Crystal record: La4ZnPdN4 (Cmmm)

La4ZnPdN4 was derived from La2NiN2 (I4/mmm) by replacing 50% of the Ni by Pd in an ordered pattern, then replacing Ni by Zn.

VASP relaxed the cell in r2SCAN, with PBE PAW potentials (N, Zn, Pd, La), a 520 eV cutoff, Gaussian smearing of 0.1 eV. A copy was also relaxed with PBEsol (Quantum ESPRESSO) and the machine-learned potential SevenNet-0.

Computing times, on virtual CPUs of a shared Intel Xeon server
Method | k-points | One run
r2SCAN (VASP) | 6×6×6 | not given
PBEsol (Quantum ESPRESSO) | 6×6×6 | 3.9 min on 8 CPUs
r2SCAN-L (VASP) | 6×6×6 | not given
SCAN (VASP) | 6×6×6 | not given
HSE03 (VASP) | 3×3×3 | not given
HSE06 (VASP) | 3×3×3 | not given
SevenNet-0 | n/a | under 1 s on 1 CPU
One run is the wall time to compute the 10-atom cell from scratch, at fixed geometry with those k-points, plus any analysis of its bands, orbitals and charges, which differs between methods.

The density of states is a broadened average over interpolated bands, and can be 20% or more from the value at the Fermi level itself.

data_La4ZnPdN4
_symmetry_space_group_name_H-M 'Cmmm'
_symmetry_Int_Tables_number 65
_cell_length_a 5.302
_cell_length_b 12.711
_cell_length_c 5.324
_cell_angle_alpha 90
_cell_angle_beta 90
_cell_angle_gamma 90
loop_
_atom_site_label
_atom_site_fract_x
_atom_site_fract_y
_atom_site_fract_z
N1 0 0.1657 0
N2 0 0.3472 0.5
Pd1 0 0 0
Zn1 0 0.5 0.5
La1 0 0.3499 0
La2 0 0.1515 0.5

Method | Formation energy (eV/atom) | Volume per atom (Å³) | Bulk modulus (GPa) | Density of states at E_F (states/eV per atom)
r2SCAN | −1.275 | 17.94 | n/a | 0.39
PBEsol | −1.162 | 17.44 | n/a | 0.38
SevenNet-0 | −1.074 | 18.29 | 100 | n/a

It has no band gap in r2SCAN. r2SCAN in the program GPAW has no result, as it didn't converge within the allowed steps.

At 0 K, SevenNet-0 finds no imaginary vibration in a supercell of 80 atoms.